Relaxed structures: InGa4P3As2

In InGa4P3As2, every P atom was replaced by N or Sb. Each began in the structure of InGa4P3As2, and the atoms and the lattice relaxed within its symmetry.

InGa4Sb3As2 (R3m), relaxed in PBEsol (Quantum ESPRESSO):
{"group": "R3m", "cell": {"a": 4.252, "c": 52.327}, "sites": [["As", "3a", 0, 0, 0.746], ["As", "3a", 0, 0, 0.9507], ["Ga", "3a", 0, 0, 0.2025], ["Ga", "3a", 0, 0, 0.3991], ["Ga", "3a", 0, 0, 0.604], ["Ga", "3a", 0, 0, 0.9977], ["In", "3a", 0, 0, 0.796], ["Sb", "3a", 0, 0, 0.1523], ["Sb", "3a", 0, 0, 0.3485], ["Sb", "3a", 0, 0, 0.5532]]}
